Monoclinic ZnC4H4Se4 from first principles

ZnC4H4Se4 was derived from ZnC4H4O4 (C2) by replacing O by Se.

r2SCAN: meta-GGA DFT (our DFT code), gave the structure
HSE06: hybrid DFT (our DFT code), at the r2SCAN geometry
PBEsol: plane-wave DFT (our DFT code), relaxed for itself

Computing times, on virtual CPUs of a shared Intel Xeon server
Method | k-points | One run
r2SCAN (our DFT code) | 5×5×4 | 4.9 min on 1 CPU
PBEsol (our DFT code) | 5×5×4 | 3.2 min on 1 CPU
rMGGAC (VASP) | 5×5×4 | not given
r2SCAN+D3(BJ)-ATM (our DFT code) | 5×5×4 | 2.9 min on 1 CPU
HSE06 (our DFT code) | 3×3×2 | 3 min on 1 CPU
HSE12 (our DFT code) | 3×3×2 | 3.5 min on 1 CPU
One run is the wall time to compute the 13-atom cell from scratch, at fixed geometry with those k-points, plus any analysis of its bands, orbitals and charges, which differs between methods.

The cell's proportions changed by 23% as it relaxed. The formation energy's elemental references include diamond-cubic C.

The crystal is monoclinic (C2). Its primitive cell in fractional coordinates:
a, b, c = 6.09, 6.09, 7.814 Å; α, β, γ = 113.09°, 113.09°, 77.82°
H 0.6956 0.4814 0.6707
H 0.5186 0.3044 0.3293
H 0.655 0.7134 0.5811
H 0.2866 0.345 0.4189
C 0.5578 0.5985 0.6006
C 0.4015 0.4422 0.3994
C 0.4427 0.7517 0.7509
C 0.2483 0.5573 0.2491
Se 0.3015 0.8642 0.2964
Se 0.1358 0.6985 0.7036
Se 0.0267 0.3823 0.0234
Se 0.6177 0.9733 0.9766
Zn 0.0414 0.9586 0

At 0 K, r2SCAN finds no imaginary vibration at the zone centre, though the machine-learned potential MACE-MPA-0 finds a vibration that is very soft or unstable. In r2SCAN it is unstable against its elements.

Property | r2SCAN | HSE06 | PBEsol
Band gap (eV) | 2.05 | 2.62 | 1.68
Formation energy (eV/atom) | 0.028 | n/a | 0.083
Volume per atom (Å³) | 18.82 | n/a | 18.21
Mean static permittivity | 5.0 | n/a | 5.6
Bulk modulus (GPa) | n/a | n/a | 16

In r2SCAN the gap is direct; the valence edge is mainly Se p; the conduction edge is mainly C p and Se p.